Crystal record: ScGa2YN4 (Cmmm)

This crystal was modelled from ScGa2AlN4 (Cmmm; itself made from AlN by substitution) by replacing Al by Y.

We optimised the atoms and lattice with plane-wave r2SCAN in VASP, keeping the symmetry. For comparison we relaxed it with the machine-learned potential MACE-MPA-0.

Computing times, on virtual CPUs of a shared Intel Xeon server
Method | k-points | One run
r2SCAN (VASP) | 7×7×11 | 3.1 min on 2 CPUs
r2SCAN+rVV10 (VASP) | 7×7×11 | 7.5 min on 1 CPU
MACE-MPA-0 | n/a | under 1 s on 1 CPU
One run is the wall time to compute the 8-atom cell from scratch, at fixed geometry with those k-points, plus any analysis of its bands, orbitals and charges, which differs between methods.

A machine-learned potential finds that this structure, once disturbed, distorts and gains at least 106 meV per atom. The density of states is a broadened average over interpolated bands, and can be 20% or more from the value at the Fermi level itself.

data_ScGa2YN4
_symmetry_space_group_name_H-M 'Cmmm'
_symmetry_Int_Tables_number 65
_cell_length_a 6.403
_cell_length_b 9.02
_cell_length_c 3.199
_cell_angle_alpha 90
_cell_angle_beta 90
_cell_angle_gamma 90
loop_
_atom_site_label
_atom_site_fract_x
_atom_site_fract_y
_atom_site_fract_z
N1 0.2382 0 0
N2 0 0.2436 0.5
Y1 0 0.5 0.5
Sc1 0 0 0.5
Ga1 0.25 0.25 0

At 0 K, MACE-MPA-0 finds it unstable, with imaginary vibration at the zone centre (down to 257i cm⁻¹).

Property | r2SCAN | MACE-MPA-0
Formation energy (eV/atom) | −0.969 | −0.803
Volume per atom (Å³) | 11.55 | 11.76
Density of states at E_F (states/eV per atom) | 0.07 | n/a

It has no band gap in r2SCAN, and the states at the Fermi level are mainly N p.